Relaxed structures: LiN3

In LiN3, a fraction x of the Li atoms was replaced by Na. Every composition used one cell of 12 atoms with 3 of these sites, and the atoms and the lattice relaxed.

LiN3 (C2/m), relaxed in optPBE-vdW (VASP):
{"group": "C2/m", "cell": {"a": 5.604, "b": 3.316, "c": 4.935, "beta": 105.9}, "sites": [["Li", "2a", 0, 0, 0], ["N", "2d", 0, 0.5, 0.5], ["N", "4i", 0.1112, 0.5, 0.7419]]}

NaLi2N9 (C2/m), relaxed in r2SCAN (our DFT code):
{"group": "C2/m", "cell": {"a": 5.78, "b": 10.215, "c": 4.992, "beta": 106.05}, "sites": [["Li", "4g", 0, 0.3343, 0], ["N", "2d", 0, 0.5, 0.5], ["N", "4h", 0, 0.1788, 0.5], ["N", "4i", 0.0858, 0.5, 0.7417], ["N", "8j", 0.1179, 0.1792, 0.7326], ["Na", "2a", 0, 0, 0]]}

NaLi2N9 (C2/m), relaxed in optPBE-vdW (VASP):
{"group": "C2/m", "cell": {"a": 5.85, "b": 10.266, "c": 5.094, "beta": 107.28}, "sites": [["Li", "4g", 0, 0.3347, 0], ["N", "2d", 0, 0.5, 0.5], ["N", "4h", 0, 0.1784, 0.5], ["N", "4i", 0.0794, 0.5, 0.7428], ["N", "8j", 0.1139, 0.1789, 0.7355], ["Na", "2a", 0, 0, 0]]}

NaLi2N9 (C2/m), relaxed in r2SCAN+D3(BJ) (our DFT code):
{"group": "C2/m", "cell": {"a": 5.721, "b": 10.123, "c": 4.961, "beta": 105.44}, "sites": [["Li", "4g", 0, 0.3341, 0], ["N", "2d", 0, 0.5, 0.5], ["N", "4h", 0, 0.1787, 0.5], ["N", "4i", 0.0878, 0.5, 0.7416], ["N", "8j", 0.1198, 0.1792, 0.7319], ["Na", "2a", 0, 0, 0]]}

Na2LiN9 (C2/m), relaxed in r2SCAN (our DFT code):
{"group": "C2/m", "cell": {"a": 5.966, "b": 10.61, "c": 5.081, "beta": 105.78}, "sites": [["Li", "2a", 0, 0, 0], ["N", "2d", 0, 0.5, 0.5], ["N", "4h", 0, 0.1539, 0.5], ["N", "4i", 0.123, 0.5, 0.7238], ["N", "8j", 0.0971, 0.1538, 0.7339], ["Na", "4g", 0, 0.3327, 0]]}

Na2LiN9 (C2/m), relaxed in PBEsol (our DFT code):
{"group": "C2/m", "cell": {"a": 6.006, "b": 10.663, "c": 5.136, "beta": 107.17}, "sites": [["Li", "2a", 0, 0, 0], ["N", "2d", 0, 0.5, 0.5], ["N", "4h", 0, 0.1528, 0.5], ["N", "4i", 0.1206, 0.5, 0.7275], ["N", "8j", 0.0907, 0.1528, 0.7369], ["Na", "4g", 0, 0.3326, 0]]}

Na2LiN9 (C2/m), relaxed in r2SCAN+D3(BJ) (our DFT code):
{"group": "C2/m", "cell": {"a": 5.893, "b": 10.512, "c": 5.042, "beta": 104.91}, "sites": [["Li", "2a", 0, 0, 0], ["N", "2d", 0, 0.5, 0.5], ["N", "4h", 0, 0.154, 0.5], ["N", "4i", 0.1255, 0.5, 0.7224], ["N", "8j", 0.0997, 0.1539, 0.7331], ["Na", "4g", 0, 0.333, 0]]}

NaN3 (C2/m), relaxed in r2SCAN (our DFT code):
{"group": "C2/m", "cell": {"a": 6.125, "b": 3.651, "c": 5.2, "beta": 105.74}, "sites": [["N", "2d", 0, 0.5, 0.5], ["N", "4i", 0.1059, 0.5, 0.7247], ["Na", "2a", 0, 0, 0]]}

NaN3 (C2/m), relaxed in r2SCAN+D3(BJ) (our DFT code):
{"group": "C2/m", "cell": {"a": 6.031, "b": 3.616, "c": 5.153, "beta": 104.6}, "sites": [["N", "2d", 0, 0.5, 0.5], ["N", "4i", 0.1092, 0.5, 0.7231], ["Na", "2a", 0, 0, 0]]}
